Relaxed structures: Ga4AlN3P2

In Ga4AlN3P2, one N atom in 9 (next to 3 Al and 1 Ga) was replaced by C or Si. All runs used one cell of 30 atoms, in which the atoms and the lattice relaxed.

Ga4AlN3P2 (Cm), relaxed in PBEsol:
{"group": "Cm", "cell": {"a": 5.917, "b": 3.416, "c": 14.334, "beta": 97.9}, "sites": [["Al", "2a", 0.1956, 0, 0.5867], ["Ga", "2a", 0.0869, 0.5, 0.7609], ["Ga", "2a", 0.3043, 0.5, 0.413], ["Ga", "2a", 0.4119, 0, 0.2354], ["Ga", "2a", 0.499, 0.5, 0.9969], ["N", "2a", 0.0411, 0.5, 0.6232], ["N", "2a", 0.1513, 0, 0.454], ["N", "2a", 0.2585, 0.5, 0.2754], ["P", "2a", 0.3566, 0, 0.0698], ["P", "2a", 0.4449, 0.5, 0.8346]]}

C substituting for N (next to 3 Al and 1 Ga) in Ga4AlN3P2 (Cm), 1 in 9, relaxed in PBEsol:
30
Lattice="0 5.8753 0 5.0882 -2.9377 0 -1.6959 -0.9791 -14.3334" pbc="T T T"
Ga -1.687 -0.974 -14.283
Ga 1.698 -0.993 -14.283
Ga -0.011 1.967 -14.283
P 1.697 -0.974 -11.993
P 0.005 1.957 -11.993
P 3.387 1.956 -11.993
Ga 3.392 -1.959 -10.849
Ga 1.696 0.979 -10.837
Ga 0 3.917 -10.849
N 3.392 -1.959 -8.924
C 1.696 0.979 -8.917
N 0 3.917 -8.924
Al -0.001 -0.001 -8.398
Al 3.393 -0.001 -8.398
Al 1.696 2.939 -8.398
N -0.019 -0.011 -6.483
N 3.412 -0.012 -6.483
N 1.696 2.961 -6.483
Ga 1.696 -0.971 -5.932
Ga 0.007 1.954 -5.932
Ga 3.385 1.954 -5.934
N 1.696 -0.974 -3.953
N 0.005 1.956 -3.953
N 3.388 1.956 -3.957
Ga 3.392 -1.96 -3.408
Ga 1.697 0.98 -3.396
Ga -0.001 3.918 -3.408
P 3.392 -1.968 -1.037
P 1.704 0.984 -1.029
P -0.008 3.921 -1.037

Si substituting for N (next to 3 Al and 1 Ga) in Ga4AlN3P2 (Cm), 1 in 9, relaxed in PBEsol:
30
Lattice="-0.0005 5.9841 -0.0006 5.1822 -2.9925 -0.0006 -1.7248 -0.9958 -14.4476" pbc="T T T"
P 1.731 -1.101 -12.147
P -0.088 2.049 -12.147
P 3.544 2.046 -12.15
Ga 1.728 0.998 -11.337
Ga 3.457 -1.995 -10.915
Ga 0.001 3.991 -10.915
Si 1.729 0.999 -9.072
N 3.457 -1.995 -8.973
N 0.001 3.991 -8.973
Al -0.232 -0.134 -8.382
Al 3.691 -0.136 -8.383
Al 1.728 3.265 -8.383
N -0.056 -0.032 -6.469
N 3.514 -0.036 -6.47
N 1.726 3.061 -6.47
Ga 1.728 -0.969 -5.921
Ga 0.025 1.981 -5.921
Ga 3.43 1.981 -5.932
N 3.439 1.985 -3.968
N 1.728 -0.978 -3.948
N 0.017 1.986 -3.948
Ga 3.455 -2.003 -3.429
Ga 1.735 1.001 -3.39
Ga -0.007 3.993 -3.429
P 3.455 -2.035 -1.057
P -0.035 4.009 -1.057
P 1.764 1.019 -1.029
Ga 3.462 -0.059 -0.002
Ga 0.043 0.025 -0.004
Ga 1.68 3.027 -0.002
